Tetragonal La2Ag4CaCd from first principles

This crystal was derived from LaAg2In (Fm-3m) by replacing 50% of the In by Mg in an ordered pattern, then replacing In by Cd, then replacing Mg by Ca.

We optimised the atoms and lattice with plane-wave PBE in our DFT code, keeping the symmetry. For comparison we relaxed it with the machine-learned potential MACE-MPA-0 and PBEsol (VASP).

Computing times, on virtual CPUs of a shared Intel Xeon (Granite Rapids) server
Method | k-points | One run
PBE (our DFT code) | 7×7×5 | 25 s on 1 CPU
PBEsol (VASP) | 7×7×5 | not given
MACE-MPA-0 | n/a | under 1 s on 1 CPU
One run is the wall time to compute the 8-atom cell from scratch, at fixed geometry with those k-points, plus any analysis of its bands, orbitals and charges, which differs between methods.

A machine-learned potential finds that this structure, once disturbed, distorts and gains at least 11 meV per atom. The density of states is a broadened average over interpolated bands, and can be 20% or more from the value at the Fermi level itself.

Property | PBE | MACE-MPA-0 | PBEsol
Formation energy (eV/atom) | −0.284 | −0.295 | −0.252
Volume per atom (Å³) | 25.33 | 25.68 | 23.74
Bulk modulus (GPa) | 51 | 48 | n/a
Density of states at E_F (states/eV per atom) | 0.80 | n/a | 0.74
Shear modulus (GPa) | 13 | 14 | n/a

It has no band gap in PBE, and the states at the Fermi level are mainly La d and Ag p.

At 0 K, PBE finds no imaginary vibration at the zone centre, though MACE-MPA-0 finds a vibration that is very soft or unstable.

The crystal is tetragonal (P4/mmm). Its primitive cell in JSON:
{"lattice_angstrom": [[3.6783, 3.6783, 0.0], [-3.6783, 3.6783, 0.0], [0.0, 0.0, 7.4901]], "species": ["Ag", "Ag", "Ag", "Ag", "Ca", "Cd", "La", "La"], "fractional": [[0.5, 0.0, 0.2564], [0.0, 0.5, 0.7436], [0.5, 0.0, 0.7436], [0.0, 0.5, 0.2564], [0.0, 0.0, 0.0], [0.5, 0.5, 0.5], [0.0, 0.0, 0.5], [0.5, 0.5, 0.0]]}